GaAlSe3 (C2/m)

GaAlSe3 was modelled from GaAlO3 (C2/m; itself made from Al2O3 by substitution) by replacing O by Se.

We optimised the atoms and lattice with plane-wave PBE in VASP, keeping the symmetry. We then ran the hybrid PBE0@PBE (GPAW) and r2SCAN (VASP) on the result. For comparison we relaxed it with the machine-learned potential MACE-MPA-0+D3(BJ).

Computing times, on virtual CPUs of a shared server
Method | k-points | One run
PBE (VASP) | 8×4×8 | not given
r2SCAN (VASP) | 8×4×8 | not given
PBE0@PBE (GPAW) | 4×2×4 | 4.3 min on 4 CPUs
MACE-MPA-0+D3(BJ) | n/a | under 1 s on 1 CPU
One run is the wall time to compute the 10-atom cell from scratch, at fixed geometry with those k-points, plus any analysis of its bands, orbitals and charges, which differs between methods.

A machine-learned potential finds that this structure, once disturbed, distorts and gains at least 11 meV per atom.

The crystal is monoclinic (C2/m). Its primitive cell in POSCAR format:
GaAlSe3
1.0
0 3.853 0
-1.7782 0 7.2471
8.2292 -1.9265 0.1369
Se Al Ga
6 2 2
Direct
0.8185 0.8907 0.637
0.1815 0.1093 0.363
0.497 0.7413 0.9941
0.503 0.2587 0.0059
0.1723 0.5637 0.3445
0.8277 0.4363 0.6555
0.6635 0.3185 0.3269
0.3365 0.6815 0.6731
0.9141 0.1907 0.8281
0.0859 0.8093 0.1719

Al has 6 Se at 2.54 to 2.65 Å; Ga has 4 Se at 2.40 to 2.56 Å.

At 0 K, MACE-MPA-0+D3(BJ) finds it unstable, with imaginary vibration at the zone centre (down to 53i cm⁻¹).

Property | Method and value
Band gap (eV) | PBE gives 0.13, PBE0@PBE gives 1.56, r2SCAN gives 0.61
Formation energy (eV/atom) | PBE gives −0.637, MACE-MPA-0+D3(BJ) gives −0.684
Volume per atom (Å³) | PBE gives 23.07, MACE-MPA-0+D3(BJ) gives 22.10
Bulk modulus (GPa) | MACE-MPA-0+D3(BJ) gives 62

The PBE gap is so narrow that the bands may be crossed or inverted.